ScTi6V (P-6m2)

This crystal was derived from ScTi6Nb (P-6m2; itself made from ZrNi3 by substitution) by replacing Nb by V.

Method
PBEsol: plane-wave DFT (Quantum ESPRESSO), gave the structure
PET-OMAD-S: machine-learned potential, relaxed for itself
r2SCAN+rVV10: meta-GGA DFT (VASP), at the PBEsol geometry
LDA: plane-wave DFT (VASP), relaxed for itself

Computing times, on virtual CPUs of a shared server
Method | k-points | One run
PBEsol (Quantum ESPRESSO) | 7×7×8 | 3.6 min on 8 CPUs
LDA (VASP) | 7×7×8 | not given
r2SCAN+rVV10 (VASP) | 7×7×8 | not given
PET-OMAD-S | n/a | under 1 s on 1 CPU
One run is the wall time to compute the 8-atom cell from scratch, at fixed geometry with those k-points, plus any analysis of its bands, orbitals and charges, which differs between methods.

The density of states is a broadened average over interpolated bands, and can be 20% or more from the value at the Fermi level itself.

Structure
{"space_group": "P-6m2 (No. 187)", "abc_angstrom": [5.819, 5.819, 4.601], "angles": [90, 90, 120], "sites": [["Sc", "1f", 0.6667, 0.3333, 0.5], ["Ti", "3k", 0.1704, 0.3407, 0.5], ["Ti", "3j", 0.3244, 0.1622, 0], ["V", "1c", 0.3333, 0.6667, 0]]}

Properties
Method | Formation energy (eV/atom) | Volume per atom (Å³) | Bulk modulus (GPa) | Density of states at E_F (states/eV per atom)
PBEsol | 0.099 | 16.87 | n/a | 1.12
PET-OMAD-S | 0.107 | 16.82 | 104 | n/a
r2SCAN+rVV10 | n/a | n/a | n/a | 0.94
LDA | 0.097 | 16.24 | n/a | 1.13

It has no band gap in PBEsol, and the states at the Fermi level are mainly Ti d.

Stability
At 0 K, PET-OMAD-S finds no imaginary vibration in a supercell of 64 atoms. In PBEsol it is unstable against its elements.